Crystal record: In4Sb2Se9 (Cm)

This crystal was modelled from Bi4Sb2Te9 (Cm; itself made from Bi2Te3 by substitution) by replacing Te by Se, then replacing Bi by In.

Structure relaxed by r2SCAN+D3(BJ) in the program VASP. Also run on that structure: the hybrid HSE06+D3(BJ) (VASP). Relaxed separately: rev-vdW-DF2 (VASP).

Computing times, on virtual CPUs of a shared Intel Xeon server
Method | k-points | One run
r2SCAN+D3(BJ) (VASP) | 6×6×6 | 5.3 min on 8 CPUs
rev-vdW-DF2 (VASP) | 6×6×6 | 3.1 min on 8 CPUs
r2SCAN+rVV10 (VASP) | 6×6×6 | 7.3 min on 8 CPUs
MS-PBEl (VASP) | 6×6×6 | 6.5 min on 8 CPUs
M05-2X (VASP) | 4×4×4 | 89 min on 16 CPUs
HSE06+D3(BJ) (VASP) | 4×4×4 | 75 min on 16 CPUs
One run is the wall time to compute the 15-atom cell from scratch, at fixed geometry with those k-points, plus any analysis of its bands, orbitals and charges, which differs between methods.

Spin-orbit coupling is left out of the properties listed below, though the crystal holds Sb.

The crystal is monoclinic (Cm). Its primitive cell in POSCAR format:
In4Sb2Se9
1.0
0 -3.9931 0
-9.5738 1.9965 0.0039
-1.1896 1.9965 -10.2345
Sb Se In
2 9 4
Direct
0.8637 0.1944 0.5331
0.5323 0.1937 0.8709
0.9648 0.6686 0.2609
0.0016 0.997 0.0063
0.7078 0.3418 0.0738
0.6239 0.6546 0.5933
0.6627 0.0036 0.3218
0.3762 0.348 0.4044
0.297 0.666 0.9281
0.3231 0.9833 0.6628
0.0468 0.3542 0.7394
0.1937 0.1868 0.2006
0.4717 0.8095 0.1338
0.1354 0.7974 0.4733
0.7993 0.8012 0.7973

At 0 K, the machine-learned potential PET-OMAD-S+D3(BJ) finds no imaginary vibration in a supercell of 60 atoms.

Property | r2SCAN+D3(BJ) | HSE06+D3(BJ) | rev-vdW-DF2
Band gap (eV) | 0.24 | 0.49 | 0.00
Formation energy (eV/atom) | −0.548 | n/a | −0.421
Volume per atom (Å³) | 26.08 | n/a | 26.21

M05-2X typically makes a semiconductor's gap 2.1 eV too wide. The hybrid M05-2X in the program VASP disagrees on the band gap, giving 2.45 eV. The machine-learned potential PET-OMAD-S+D3(BJ) disagrees on the volume per atom, giving 23.86 Å³.